Relaxed structures from a DFT study of Ir on B's site in BN (P63/mmc)

They can include metastable forms and reference structures, such as a clean host or a free molecule. Learned potentials proposed many of the starting structures, and made any amorphous part.

A periodic cell (B47IrN48), relaxed in r2SCAN+rVV10:
96
Lattice="3.7508 -6.4965 6.5286 -7.5016 0 6.5286 -5.001 -8.662 0" pbc="T T T"
B -1.258 -0.735 1.334
B -2.506 -2.899 1.539
N 0 -1.445 1.545
N -3.754 -3.61 1.644
N -1.254 -3.617 1.606
B -0.002 -2.889 1.584
B -3.729 -9.406 1.703
B -1.263 -5.059 1.724
B -2.506 -7.233 1.902
N -2.512 -5.78 1.894
B -3.767 -5.048 1.892
N -3.668 -8.042 2.093
N -5.045 -5.647 2.101
Ir -5.372 -7.427 2.856
B -7.5 -10.103 4.824
N -8.747 -9.379 4.804
B -8.753 -7.937 4.823
N 1.25 -5.054 4.825
B -5.002 -1.441 4.838
B -3.748 -12.276 4.864
N -2.499 -11.554 4.882
N -4.997 -11.549 4.879
B -4.986 -10.113 4.927
B -2.495 -10.113 4.941
N -6.236 -9.382 4.852
N -1.249 -9.386 4.91
B -6.238 -7.931 4.921
B -1.242 -7.943 4.922
N -7.494 -7.205 4.866
N 0.001 -7.219 4.85
B -7.503 -5.758 4.945
B 0.001 -5.775 4.853
N -1.248 -5.05 4.893
B -6.253 -3.601 4.934
B -3.747 -3.598 4.921
B -1.248 -3.608 4.872
N -5 -2.883 4.896
N -2.496 -2.88 4.858
N -3.742 -9.387 5.015
N -2.485 -7.214 5.012
B -2.494 -5.769 4.977
N -6.251 -5.042 5.028
N -3.74 -5.037 5.019
B -3.717 -7.944 5.063
N -4.97 -7.198 5.113
B -4.988 -5.74 5.072
N -2.544 -14.466 7.726
B -3.757 -13.714 7.867
N 1.244 -7.961 7.903
B 0.003 -7.216 7.944
N -0.012 -5.768 7.907
B -1.25 -5.044 8.027
N -6.243 -12.263 8.062
N -3.743 -12.267 8.077
B -7.492 -11.543 8.095
B -4.991 -11.543 8.086
N -9.983 -10.118 8.097
N -7.49 -10.1 8.118
N -4.994 -10.097 8.123
N -2.503 -10.076 8.114
B -8.742 -9.382 8.149
B -6.243 -9.376 8.133
B -3.748 -9.365 8.11
B -1.244 -9.373 8.121
N -6.247 -7.932 8.144
N -3.748 -7.923 8.123
N -1.244 -7.93 8.058
B -4.998 -7.205 8.147
B -2.493 -7.208 8.095
N -2.496 -5.767 8.097
B -3.745 -5.047 8.125
N -6.249 -3.606 8.144
N -3.74 -3.607 8.105
B -4.991 -2.892 8.104
B -2.506 -11.513 8.245
N -8.749 -7.94 8.215
B -7.502 -7.215 8.189
N -7.505 -5.772 8.207
N -5 -5.764 8.15
B -6.254 -5.047 8.168
B -7.505 -14.437 11.349
N -8.752 -13.717 11.332
N -5.002 -7.222 11.334
N -6.249 -13.716 11.361
B -8.752 -12.278 11.381
B -6.254 -12.273 11.392
N -7.502 -11.553 11.393
N -5.002 -11.548 11.426
B -7.503 -10.11 11.402
B -5.005 -10.104 11.403
N -6.254 -9.386 11.374
N -3.753 -9.383 11.401
B -6.252 -7.943 11.358
B -3.752 -7.94 11.359
N -2.5 -7.218 11.352
B -5 -5.777 11.354

A periodic cell (B47IrN48, charge +2), relaxed in r2SCAN+rVV10:
96
Lattice="3.7508 -6.4965 6.5286 -7.5016 0 6.5286 -5.001 -8.662 0" pbc="T T T"
N -3.634 -8.007 1.475
B -3.726 -9.443 1.625
B -2.437 -7.211 1.632
N -2.494 -5.774 1.631
B -3.715 -5.012 1.649
N 0.002 -1.45 1.623
B -1.268 -0.773 1.644
B -1.235 -5.05 1.68
N -1.248 -3.611 1.708
B 0.005 -2.902 1.673
N -3.748 -3.594 1.766
B -2.495 -2.891 1.761
N -2.513 -1.454 1.763
B -3.764 -12.263 4.83
N -2.504 -11.544 4.817
N 1.244 -5.053 4.818
N -5 -11.549 4.887
B -7.495 -10.11 4.924
B -5.002 -10.103 4.899
B -2.506 -10.088 4.868
N -8.749 -9.386 4.905
N -6.249 -9.384 4.909
N -3.752 -9.381 4.888
N -1.251 -9.382 4.892
B -8.733 -7.948 4.871
B -6.246 -7.941 4.898
B -3.753 -7.936 4.9
B -1.256 -7.936 4.907
N -7.498 -7.218 4.886
N -5.001 -7.217 4.887
N -2.501 -7.218 4.909
N -0.001 -7.218 4.894
B -7.497 -5.776 4.888
B -5.001 -5.775 4.907
B -2.505 -5.775 4.921
B -0.018 -5.779 4.875
N -6.252 -5.053 4.901
N -3.752 -5.054 4.923
N -1.253 -5.053 4.912
B -6.249 -3.613 4.904
B -3.748 -3.613 4.933
B -1.253 -3.61 4.915
N -4.999 -2.891 4.92
N -2.499 -2.889 4.936
B -4.986 -1.457 4.887
Ir -1.245 -13.716 6.961
N -2.614 -14.5 7.999
N -1.252 -12.14 8.001
B -3.812 -13.703 8.148
N -3.759 -12.266 8.126
N -6.255 -12.271 8.187
B -7.502 -11.551 8.185
B -5.017 -11.539 8.173
B -2.541 -11.501 8.152
N -9.983 -10.128 8.235
N -7.496 -10.109 8.192
N -5.003 -10.102 8.189
B -8.735 -9.393 8.22
B -6.249 -9.381 8.187
B -3.764 -9.367 8.216
N -8.724 -7.947 8.241
N -6.243 -7.941 8.194
N -3.754 -7.932 8.202
B -7.479 -7.217 8.214
B -5 -7.215 8.185
B -2.505 -7.217 8.213
N -7.498 -5.776 8.202
N -5.003 -5.774 8.193
N -2.51 -5.776 8.21
N -0.027 -5.777 8.247
B -6.249 -5.055 8.188
B -3.755 -5.057 8.18
B -1.271 -5.049 8.211
N -6.249 -3.613 8.194
N -3.746 -3.617 8.202
B -4.993 -2.907 8.206
N -2.512 -10.082 8.253
B -1.254 -9.372 8.268
N -1.255 -7.938 8.252
B -0.013 -7.221 8.264
B -7.449 -14.468 11.297
N -6.244 -13.716 11.348
B -8.753 -12.212 11.293
N -7.498 -11.544 11.344
N -5.003 -7.224 11.345
B -5.053 -5.804 11.292
N -8.752 -13.715 11.399
B -6.239 -12.265 11.353
N -5.001 -11.55 11.399
B -7.502 -10.091 11.395
B -5.001 -10.106 11.408
N -6.252 -9.384 11.415
N -3.751 -9.384 11.412
B -3.751 -7.955 11.361
B -6.265 -7.947 11.395
N -2.496 -7.225 11.358

A periodic cell (B47IrN48, charge -2), relaxed in r2SCAN+rVV10:
96
Lattice="3.7508 -6.4965 6.5286 -7.5016 0 6.5286 -5.001 -8.662 0" pbc="T T T"
B -1.247 -0.705 1.41
N 0.001 -1.446 1.531
B -0.008 -2.878 1.597
N -2.5 -1.435 1.613
B -3.736 -9.369 1.712
B -1.273 -5.061 1.725
N -1.258 -3.611 1.657
B -2.504 -2.874 1.698
N -3.747 -3.583 1.8
B -2.517 -7.261 1.897
N -2.508 -5.779 1.863
B -3.791 -5.042 1.908
N -3.702 -8.003 1.988
N -5.026 -5.7 1.982
B -3.756 -12.256 4.814
N -5.013 -11.541 4.836
N -2.53 -11.528 4.845
N 1.241 -5.047 4.776
B -7.506 -10.1 4.891
B -5.004 -10.097 4.865
B -2.513 -10.105 4.891
N -8.753 -9.385 4.908
N -6.255 -9.379 4.88
N -3.758 -9.375 4.894
N -1.252 -9.383 4.931
B -8.757 -7.935 4.908
B -6.247 -7.935 4.888
B -3.755 -7.934 4.885
B -1.248 -7.944 4.919
N -7.498 -7.217 4.885
N -5.001 -7.217 4.935
N -2.496 -7.217 4.933
N 0.003 -7.216 4.884
B -7.498 -5.777 4.879
B -4.998 -5.78 4.887
B -2.499 -5.777 4.919
B 0.001 -5.771 4.854
N -6.249 -5.057 4.904
N -3.746 -5.054 4.93
N -1.25 -5.05 4.898
B -6.25 -3.618 4.878
B -3.75 -3.614 4.907
B -1.253 -3.605 4.875
N -4.998 -2.899 4.889
N -2.502 -2.885 4.901
B -5.007 -1.453 4.884
B -1.289 -12.284 5.077
Ir -0.98 -13.554 6.862
N -2.585 -14.485 7.597
B -3.736 -13.719 7.933
N -6.25 -12.276 8.132
N -3.748 -12.269 8.06
B -4.987 -11.559 8.114
N -5.003 -10.108 8.147
B 0.002 -7.214 8.149
N -0.001 -5.775 8.121
N -6.257 -3.615 8.146
B -7.499 -11.559 8.157
B -2.477 -11.543 8.247
N -9.989 -10.134 8.191
N -7.498 -10.116 8.175
N -2.514 -10.08 8.215
B -8.752 -9.395 8.226
B -6.25 -9.392 8.165
B -3.754 -9.377 8.162
N -6.25 -7.945 8.165
N -3.758 -7.933 8.159
N -1.255 -7.932 8.193
B -7.504 -7.227 8.218
B -5.005 -7.218 8.154
B -2.502 -7.216 8.178
N -7.51 -5.781 8.2
N -5.01 -5.776 8.155
N -2.503 -5.776 8.168
B -6.264 -5.054 8.163
B -3.753 -5.06 8.161
B -1.246 -5.057 8.156
N -3.748 -3.623 8.151
B -4.998 -2.899 8.158
B -1.253 -9.376 8.251
N -8.733 -7.952 8.296
N -8.766 -13.725 11.244
B -3.742 -7.953 11.348
N -5.002 -7.231 11.304
B -5.017 -5.785 11.298
B -6.252 -12.274 11.436
N -4.997 -11.552 11.394
B -4.999 -10.112 11.388
N -6.248 -9.386 11.406
N -3.75 -9.397 11.37
B -6.249 -7.945 11.376
N -2.498 -7.256 11.375
N -6.242 -13.713 11.463
N -7.494 -11.544 11.475
B -7.501 -10.115 11.454
B -7.53 -14.464 11.6

A periodic cell (B47IrN48, charge -2, atomic moments summing to 1.6 μB), relaxed in r2SCAN+rVV10:
96
Lattice="3.7508 -6.4965 6.5286 -7.5016 0 6.5286 -5.001 -8.662 0" pbc="T T T"
N -6.34 -7.988 1.552
N -3.668 -7.984 1.605
N -5.002 -5.689 1.631
N 0.002 -1.452 1.629
B -3.733 -9.375 1.651
B -2.495 -7.236 1.671
N -2.491 -5.771 1.668
B -1.256 -5.055 1.672
B -3.767 -5.048 1.704
N -1.249 -3.609 1.696
B 0 -2.878 1.656
B -1.265 -0.712 1.657
N -3.747 -3.594 1.794
B -2.504 -2.885 1.763
N -2.513 -1.455 1.779
B -3.76 -12.267 4.829
N -2.52 -11.534 4.804
N 1.227 -5.045 4.831
N -5.012 -11.543 4.862
B -7.506 -10.103 4.909
B -5.006 -10.101 4.873
B -2.508 -10.106 4.852
N -8.751 -9.384 4.907
N -6.255 -9.382 4.899
N -3.757 -9.379 4.876
N -1.251 -9.384 4.885
B -8.749 -7.935 4.862
B -6.247 -7.938 4.876
B -3.753 -7.939 4.882
B -1.249 -7.943 4.905
N -7.494 -7.218 4.873
N -4.999 -7.218 4.909
N -2.5 -7.219 4.912
N -0.001 -7.219 4.907
B -7.496 -5.777 4.859
B -4.999 -5.78 4.885
B -2.503 -5.777 4.91
B -0.001 -5.77 4.884
N -6.247 -5.056 4.888
N -3.751 -5.055 4.917
N -1.258 -5.051 4.906
B -6.25 -3.615 4.884
B -3.752 -3.613 4.917
B -1.255 -3.608 4.898
N -4.999 -2.895 4.909
N -2.504 -2.887 4.926
B -5.005 -1.448 4.888
Ir -1.235 -13.687 6.702
B -3.757 -13.733 8.173
N -6.255 -12.273 8.173
N -3.761 -12.267 8.152
B -7.498 -11.553 8.177
B -4.994 -11.555 8.168
B -2.487 -11.542 8.2
N -9.983 -10.127 8.238
N -7.493 -10.11 8.181
N -5.001 -10.103 8.175
B -8.745 -9.388 8.224
B -6.246 -9.386 8.175
B -3.752 -9.376 8.213
N -6.242 -7.941 8.172
N -3.754 -7.933 8.189
B -7.491 -7.22 8.202
B -4.999 -7.214 8.169
B -2.502 -7.217 8.215
N -7.496 -5.776 8.178
N -5.004 -5.774 8.153
N -2.511 -5.777 8.183
B -6.253 -5.05 8.169
B -3.754 -5.056 8.17
B -1.261 -5.056 8.215
N -6.247 -3.612 8.172
N -3.745 -3.617 8.167
B -4.993 -2.894 8.197
N -2.514 -10.084 8.275
B -1.253 -9.382 8.288
N -8.721 -7.945 8.253
N -1.259 -7.938 8.261
B -0.005 -7.219 8.28
N -0.03 -5.777 8.266
N -8.751 -13.717 11.132
N -6.228 -13.708 11.342
B -6.243 -12.269 11.339
N -7.483 -11.535 11.322
B -8.752 -12.264 11.434
N -4.99 -11.549 11.364
B -7.497 -10.109 11.378
B -4.998 -10.109 11.383
N -6.247 -9.386 11.391
N -3.747 -9.394 11.391
B -6.246 -7.943 11.403
B -3.75 -7.949 11.376
N -5.004 -7.24 11.368
N -2.495 -7.243 11.366
B -7.497 -14.439 11.458
B -5.002 -5.775 11.463

A periodic cell (B47IrN48, charge -4), relaxed in r2SCAN+rVV10:
96
Lattice="3.7508 -6.4965 6.5286 -7.5016 0 6.5286 -5.001 -8.662 0" pbc="T T T"
N -2.498 -5.79 1.361
B -3.784 -5.062 1.435
N 0.015 -1.44 1.361
B -1.258 -0.688 1.439
B -1.273 -5.064 1.522
N -3.748 -3.594 1.51
N -1.254 -3.609 1.546
B -2.51 -2.881 1.523
B -0.003 -2.864 1.526
N -2.511 -1.452 1.52
Ir -5.138 -7.135 3.094
B -6.229 -7.94 4.748
B -3.785 -7.923 4.674
B -4.986 -5.8 4.742
N -3.751 -9.407 4.846
B -3.747 -12.276 4.915
N -4.997 -11.561 4.924
N -2.503 -11.555 4.896
B -5.004 -10.11 4.912
B -2.515 -10.108 4.86
N -1.251 -9.383 4.851
B -1.257 -7.931 4.857
N -2.479 -7.211 4.852
N 0.009 -7.217 4.886
B -7.501 -5.775 4.921
B -2.493 -5.774 4.913
B 0.012 -5.773 4.905
N -1.233 -5.052 4.924
N 1.257 -5.054 4.906
N -6.266 -5.034 4.945
B -6.254 -3.619 4.898
B -3.742 -3.621 4.944
B -1.246 -3.61 4.942
N -4.997 -2.89 4.899
B -7.497 -10.103 4.981
N -8.757 -9.383 4.996
N -6.256 -9.417 4.969
B -8.761 -7.918 4.99
N -7.524 -7.21 4.957
N -3.719 -5.037 4.959
N -2.494 -2.891 4.971
B -5.012 -1.441 4.961
N -4.988 -7.227 5.18
N -11.003 -8.086 7.148
B -11.214 -9.365 7.768
B -10 -7.262 7.768
N -2.551 -14.467 7.966
B -3.734 -13.74 8.041
N -1.249 -12.213 7.971
B -2.469 -11.551 8.031
N -3.763 -12.264 8.067
B -4.99 -11.555 8.149
N -2.517 -10.081 8.07
B -3.755 -9.373 8.141
B -1.255 -9.383 8.088
N -1.261 -7.935 8.143
B -0.003 -7.215 8.099
N -0.03 -5.773 8.09
N -6.26 -12.269 8.194
B -7.504 -11.55 8.247
N -10.007 -10.104 8.2
N -5.007 -10.1 8.178
B -8.757 -9.382 8.22
B -6.253 -9.381 8.222
N -8.757 -7.941 8.198
N -6.259 -7.937 8.243
N -3.764 -7.928 8.194
B -7.517 -7.218 8.212
B -5.012 -7.21 8.213
B -2.508 -7.215 8.183
N -7.509 -5.773 8.16
N -5.014 -5.767 8.239
N -2.517 -5.771 8.205
B -1.262 -5.055 8.172
B -6.265 -5.045 8.188
B -3.762 -5.05 8.24
N -6.257 -3.604 8.168
B -5.01 -2.875 8.234
N -7.503 -10.106 8.259
N -3.758 -3.606 8.266
N -5.007 -11.541 11.402
B -7.509 -10.111 11.411
B -5 -10.106 11.384
N -6.254 -9.381 11.387
N -3.756 -9.382 11.38
B -6.241 -7.935 11.421
B -8.758 -12.292 11.547
B -6.255 -12.283 11.475
N -7.508 -11.546 11.466
B -3.736 -7.934 11.464
N -4.999 -7.217 11.467
B -4.978 -5.763 11.549
N -8.76 -13.709 11.649
N -6.252 -13.697 11.561
N -2.504 -7.234 11.553
B -7.488 -14.444 12.087

A periodic cell (B47IrN48, charge -3, atomic moments summing to 0.8 μB), relaxed in r2SCAN+rVV10:
96
Lattice="3.7508 -6.4965 6.5286 -7.5016 0 6.5286 -5.001 -8.662 0" pbc="T T T"
N -2.492 -5.79 1.319
B -3.77 -5.057 1.369
N 0.014 -1.425 1.442
B -1.266 -5.06 1.502
N -1.253 -3.605 1.541
B -2.509 -2.88 1.492
N -2.517 -1.449 1.52
B -0.002 -2.862 1.55
B -1.258 -0.693 1.586
N -6.331 -7.984 1.813
Ir -4.95 -6.963 3.032
N -6.252 -9.399 4.848
B -6.228 -7.929 4.778
B -3.754 -7.945 4.776
B -5.011 -5.778 4.807
B -3.751 -12.278 4.907
N -5.003 -11.558 4.895
N -2.504 -11.561 4.89
B -7.502 -10.097 4.886
B -5.002 -10.112 4.871
B -2.509 -10.118 4.871
N -8.757 -9.38 4.926
N -3.748 -9.41 4.874
N -1.252 -9.389 4.865
B -8.761 -7.92 4.933
B -1.251 -7.94 4.895
N -7.51 -7.21 4.877
N -2.48 -7.217 4.94
N 0.005 -7.22 4.896
B -7.508 -5.768 4.914
B 0.007 -5.776 4.911
N -1.243 -5.053 4.924
N 1.251 -5.056 4.915
B -6.261 -3.617 4.917
B -3.749 -3.612 4.932
B -1.252 -3.609 4.909
N -5.003 -2.892 4.885
N -2.497 -2.884 4.913
B -5.017 -1.441 4.933
B -2.498 -5.775 4.956
N -6.273 -5.037 5.004
N -3.733 -5.038 4.994
N -4.987 -7.242 5.133
N -11.03 -8.085 7.161
B -11.214 -9.365 7.792
B -10.003 -7.266 7.758
N -1.247 -12.22 7.911
B -2.483 -11.559 8.038
N 0 -10.092 7.98
N -3.766 -12.269 8.141
N -2.515 -10.093 8.054
B -3.755 -9.379 8.132
B -1.258 -9.386 8.053
N -1.267 -7.941 8.122
B -0.013 -7.22 8.102
N -7.508 -5.774 8.148
N -0.035 -5.78 8.111
B -3.754 -13.737 8.196
N -6.262 -12.273 8.2
B -7.504 -11.551 8.239
B -4.997 -11.556 8.169
N -10 -10.106 8.177
N -7.503 -10.107 8.238
N -5.008 -10.102 8.166
B -8.753 -9.382 8.188
B -6.253 -9.383 8.21
N -8.755 -7.941 8.161
N -6.259 -7.939 8.225
N -3.764 -7.935 8.182
B -7.515 -7.218 8.194
B -5.011 -7.213 8.21
B -2.512 -7.217 8.171
N -5.015 -5.77 8.23
N -2.52 -5.774 8.195
B -3.763 -5.051 8.233
B -1.266 -5.058 8.172
B -6.264 -5.045 8.182
N -6.256 -3.602 8.168
B -5.007 -2.877 8.226
N -3.757 -3.607 8.257
N -7.509 -11.554 11.447
N -5.011 -11.545 11.384
B -7.508 -10.117 11.401
B -5.003 -10.109 11.378
N -6.256 -9.385 11.381
N -3.758 -9.383 11.384
B -6.244 -7.939 11.426
B -8.759 -12.3 11.53
B -6.257 -12.289 11.457
B -3.739 -7.937 11.469
N -5.001 -7.22 11.481
B -4.983 -5.767 11.539
N -6.248 -13.706 11.554
N -2.505 -7.236 11.553
N -8.764 -13.716 11.65
B -7.492 -14.45 12.077

A periodic cell (B47IrN48, charge -1, atomic moments summing to 0.8 μB), relaxed in r2SCAN+rVV10:
96
Lattice="3.7508 -6.4965 6.5286 -7.5016 0 6.5286 -5.001 -8.662 0" pbc="T T T"
N -3.63 -7.986 1.404
N 0.003 -1.437 1.407
B -1.251 -0.693 1.37
B -3.725 -9.377 1.474
B -0.003 -2.872 1.551
N -2.496 -1.434 1.608
B -2.477 -7.246 1.673
B -1.257 -5.054 1.7
N -1.249 -3.604 1.651
B -2.495 -2.873 1.705
N -2.495 -5.777 1.781
N -3.738 -3.591 1.845
B -3.756 -5.045 1.931
N -5.006 -5.718 2.085
B -3.759 -12.266 4.731
N -2.524 -11.535 4.707
N 1.243 -5.055 4.725
N -5.007 -11.546 4.803
B -5.001 -10.101 4.84
B -2.51 -10.106 4.821
N -3.754 -9.378 4.847
B 0.001 -5.776 4.837
B -7.497 -10.105 4.906
N -8.748 -9.387 4.91
N -6.249 -9.381 4.887
N -1.251 -9.39 4.92
B -8.745 -7.943 4.888
B -6.244 -7.937 4.91
B -3.752 -7.937 4.9
B -1.249 -7.945 4.914
N -7.496 -7.219 4.911
N -2.496 -7.219 4.923
N 0.002 -7.222 4.89
B -7.495 -5.778 4.922
B -4.996 -5.778 4.926
B -2.496 -5.776 4.927
N -6.248 -5.055 4.948
N -1.247 -5.052 4.891
B -6.249 -3.615 4.935
B -3.746 -3.611 4.946
B -1.25 -3.608 4.873
N -4.997 -2.892 4.942
N -2.497 -2.887 4.925
B -4.996 -1.451 4.91
N -4.997 -7.219 4.951
N -3.744 -5.053 4.957
Ir -1.218 -13.268 6.906
N -2.627 -14.451 7.652
B -3.779 -13.723 8.043
N -6.256 -3.612 8.122
N -6.258 -12.284 8.199
N -3.762 -12.279 8.223
B -7.503 -11.564 8.197
B -5 -11.564 8.221
N -9.988 -10.13 8.172
N -7.496 -10.123 8.22
N -5.003 -10.116 8.226
B -8.745 -9.399 8.225
B -6.249 -9.397 8.219
B -3.754 -9.389 8.23
N -6.243 -7.952 8.207
N -3.755 -7.946 8.192
N -1.254 -7.947 8.23
B -7.489 -7.227 8.236
B -5.001 -7.226 8.179
B -2.503 -7.23 8.2
B -0.002 -7.224 8.182
N -7.503 -5.78 8.189
N -5.009 -5.783 8.161
N -2.513 -5.788 8.19
N -0.026 -5.785 8.195
B -6.26 -5.054 8.154
B -3.758 -5.065 8.171
B -1.264 -5.065 8.207
N -3.751 -3.626 8.174
B -4.998 -2.899 8.161
N -2.51 -10.098 8.302
B -1.251 -9.389 8.31
N -8.717 -7.957 8.285
B -2.49 -11.552 8.359
N -8.754 -13.753 11.214
N -5.004 -7.237 11.323
B -5.019 -5.799 11.263
B -7.493 -14.458 11.358
N -6.241 -13.722 11.375
B -6.247 -12.28 11.437
N -3.75 -9.392 11.433
B -6.255 -7.951 11.403
B -3.749 -7.952 11.382
N -2.496 -7.237 11.382
B -8.792 -12.284 11.46
N -7.5 -11.564 11.497
N -4.999 -11.555 11.451
B -7.505 -10.116 11.481
B -5 -10.113 11.451
N -6.253 -9.394 11.46

A periodic cell (B47IrN48, charge +1, atomic moments summing to 0.8 μB), relaxed in r2SCAN+rVV10:
96
Lattice="3.7508 -6.4965 6.5286 -7.5016 0 6.5286 -5.001 -8.662 0" pbc="T T T"
B -1.267 -0.764 1.423
B -2.506 -2.898 1.516
N -3.757 -3.601 1.587
N -1.255 -3.613 1.584
B -0.002 -2.897 1.581
N -0.002 -1.449 1.573
B -3.725 -9.429 1.675
B -1.253 -5.053 1.676
B -2.473 -7.217 1.804
N -2.505 -5.773 1.806
B -3.742 -5.029 1.791
N -3.637 -8.035 1.979
N -5.029 -5.624 1.988
Ir -5.222 -7.35 2.822
N -8.749 -9.381 4.841
B -5.005 -1.441 4.85
B -3.747 -12.275 4.882
N -2.499 -11.552 4.895
N -4.999 -11.549 4.899
B -7.509 -10.109 4.872
B -2.491 -10.114 4.935
N -6.244 -9.382 4.929
N -1.249 -9.385 4.902
B -8.762 -7.941 4.868
B -1.24 -7.944 4.918
N -7.498 -7.212 4.934
N 0.001 -7.218 4.861
B 0.002 -5.775 4.869
N 1.25 -5.053 4.856
N -1.249 -5.05 4.901
B -6.255 -3.597 4.927
B -3.751 -3.599 4.923
B -1.25 -3.608 4.89
N -5.001 -2.884 4.893
N -2.499 -2.883 4.877
B -4.99 -10.117 4.956
N -3.745 -9.388 5.004
B -6.278 -7.954 5.044
N -4.988 -7.209 5.046
N -2.491 -7.215 4.998
B -7.509 -5.758 4.963
B -2.492 -5.768 4.972
N -6.254 -5.044 5.012
N -3.745 -5.043 5.005
B -3.71 -7.955 5.055
B -4.996 -5.73 5.061
N -2.587 -14.485 7.943
N 1.234 -7.959 7.927
N -0.027 -5.772 7.943
B -3.797 -13.704 7.965
N -1.257 -7.931 8.047
B -0.011 -7.219 7.965
B -1.267 -5.045 8.044
N -6.253 -12.266 8.081
N -3.756 -12.265 8.12
B -7.501 -11.547 8.107
B -5.009 -11.54 8.106
N -9.981 -10.125 8.089
N -7.494 -10.105 8.118
N -5.004 -10.099 8.122
N -2.514 -10.071 8.1
B -8.74 -9.388 8.13
B -6.251 -9.377 8.132
B -3.764 -9.362 8.107
B -1.254 -9.369 8.093
N -6.251 -7.934 8.129
N -3.757 -7.924 8.111
B -5.005 -7.207 8.144
B -2.505 -7.208 8.092
N -5.006 -5.768 8.144
N -2.508 -5.769 8.098
B -3.754 -5.05 8.128
N -6.252 -3.61 8.137
N -3.746 -3.612 8.111
B -4.994 -2.901 8.105
B -2.53 -11.498 8.22
N -8.741 -7.944 8.165
B -7.498 -7.214 8.162
N -7.505 -5.773 8.179
B -6.256 -5.05 8.158
B -7.505 -14.438 11.372
N -8.752 -13.717 11.375
N -6.25 -13.716 11.382
B -8.751 -12.277 11.4
B -6.255 -12.272 11.402
N -7.502 -11.552 11.397
N -5.002 -11.548 11.43
B -7.501 -10.109 11.399
B -5.004 -10.102 11.404
N -6.253 -9.385 11.377
N -3.753 -9.382 11.404
B -6.251 -7.942 11.37
B -3.753 -7.939 11.371
N -5.002 -7.22 11.36
N -2.5 -7.219 11.366
B -5 -5.776 11.373

A periodic cell (B47IrN48, charge -1, atomic moments summing to 0.7 μB), relaxed in r2SCAN+rVV10:
96
Lattice="3.7508 -6.4965 6.5286 -7.5016 0 6.5286 -5.001 -8.662 0" pbc="T T T"
N -2.513 -5.772 1.4
N -0.011 -1.441 1.377
B -1.274 -5.055 1.493
N -1.268 -3.607 1.507
B -2.525 -2.888 1.451
B -0.018 -2.883 1.496
B -1.3 -0.729 1.463
B -3.754 -5.033 1.55
N -6.348 -8.011 1.671
N -4.965 -5.694 1.862
Ir -4.575 -7.524 2.539
B -3.762 -7.907 4.642
N -3.791 -9.368 4.74
N -5.054 -7.181 4.726
B -5.042 -10.082 4.822
B -2.535 -10.089 4.803
N -1.287 -9.359 4.816
B -6.315 -7.919 4.805
B -1.28 -7.912 4.85
B -7.544 -5.75 4.843
B -5.043 -5.726 4.816
N -6.29 -5.023 4.845
B -6.293 -3.578 4.838
N -5.041 -2.862 4.844
B -3.788 -12.247 4.879
N -5.042 -11.522 4.861
N -2.541 -11.525 4.871
B -7.552 -10.077 4.886
N -8.796 -9.356 4.942
N -6.296 -9.359 4.855
N -7.546 -7.193 4.857
N -2.521 -7.186 4.876
N -0.03 -7.193 4.867
B -2.53 -5.75 4.882
B -0.033 -5.749 4.879
N -3.787 -5.026 4.869
N -1.286 -5.024 4.877
N 1.21 -5.025 4.895
B -3.793 -3.581 4.857
B -1.29 -3.582 4.87
N -2.542 -2.861 4.87
B -5.056 -1.411 4.945
B -8.811 -7.905 4.956
N -11.156 -8.006 7.267
B -11.235 -9.402 7.744
B -10.033 -7.247 7.873
N -10.012 -10.119 8.034
N -0.019 -10.091 8
N 1.209 -7.957 7.975
N -2.519 -10.115 8.12
B -8.763 -9.388 8.098
B -3.768 -9.395 8.141
B -1.275 -9.385 8.068
N -8.769 -7.947 8.1
N -3.777 -7.947 8.134
N -1.285 -7.942 8.082
B -7.528 -7.223 8.137
B -2.53 -7.22 8.124
B -0.034 -7.223 8.051
N -7.522 -5.777 8.097
N -0.042 -5.782 8.106
B -6.275 -5.057 8.127
N -6.271 -3.612 8.093
B -5.017 -2.893 8.124
B -3.771 -13.742 8.2
N -6.269 -12.277 8.191
B -7.517 -11.557 8.189
B -5.007 -11.564 8.217
N -7.518 -10.113 8.177
N -5.02 -10.116 8.177
B -6.267 -9.391 8.177
N -6.274 -7.945 8.164
B -5.025 -7.224 8.161
N -5.025 -5.778 8.161
N -2.531 -5.778 8.15
B -3.774 -5.058 8.178
B -1.279 -5.061 8.154
N -3.77 -3.615 8.186
N -3.762 -12.287 8.276
B -2.496 -11.572 8.265
N -5.037 -11.525 11.367
B -7.538 -10.089 11.389
B -5.036 -10.083 11.357
N -6.286 -9.36 11.369
N -3.788 -9.357 11.357
B -6.278 -7.913 11.403
B -8.792 -12.261 11.516
B -6.289 -12.26 11.484
N -7.54 -11.526 11.467
B -3.777 -7.908 11.471
N -5.035 -7.19 11.464
B -5.028 -5.739 11.522
N -6.284 -13.682 11.606
N -2.541 -7.204 11.604
N -8.809 -13.678 11.657
B -7.55 -14.403 12.036
